Trigonal Ru2Ni6Si3Ge from first principles

This crystal was derived from Co2Ni6Si3Ge (P3m1; itself made from Ni2Si by substitution) by replacing Co by Ru.

How was it computed?
The geometry is from PBEsol (VASP, 500 eV cutoff) under symmetry constraints. Values from the machine-learned potential MACE-MPA-0 follow a separate relaxation.

Computing times, on virtual CPUs of a shared server
Method | k-points | One run
PBEsol (VASP) | 10×10×4 | 81 s on 6 CPUs
MACE-MPA-0 | n/a | under 1 s on 1 CPU
One run is the wall time to compute the 12-atom cell from scratch, at fixed geometry with those k-points, plus any analysis of its bands, orbitals and charges, which differs between methods.

The density of states is a broadened average over interpolated bands, and can be 20% or more from the value at the Fermi level itself. The properties listed below are for a state with no moment on Ni.

Where are the atoms?
The crystal is trigonal (P3m1). Its primitive cell in extended XYZ format, in Å:
12
Lattice="3.9602 0 0 -1.9801 3.4297 0 0 0 10.1041" pbc="T T T"
Si 0 0 1.459
Si 1.98 1.143 3.764
Si 1.98 1.143 8.616
Ru 0 2.286 2.487
Ru 0 0 9.105
Ni 1.98 1.143 0.96
Ni 0 0 3.874
Ni 0 2.286 0.006
Ni 1.98 1.143 6.245
Ni 0 2.286 7.607
Ni 0 2.286 5.065
Ge 0 0 6.384

What does the calculation predict?
Property | Method and value
Formation energy (eV/atom) | PBEsol gives −0.454, MACE-MPA-0 gives −0.392
Volume per atom (Å³) | PBEsol gives 11.44, MACE-MPA-0 gives 11.77
Bulk modulus (GPa) | MACE-MPA-0 gives 209
Density of states within 0.4 eV of E_F (states/eV per atom) | PBEsol gives 0.53

It has no band gap in PBEsol, and the states at the Fermi level are mainly Ni d and Ru d.

What is known of its stability?
At 0 K, MACE-MPA-0 finds it unstable, with imaginary vibration in a supercell of 48 atoms (down to 55i cm⁻¹).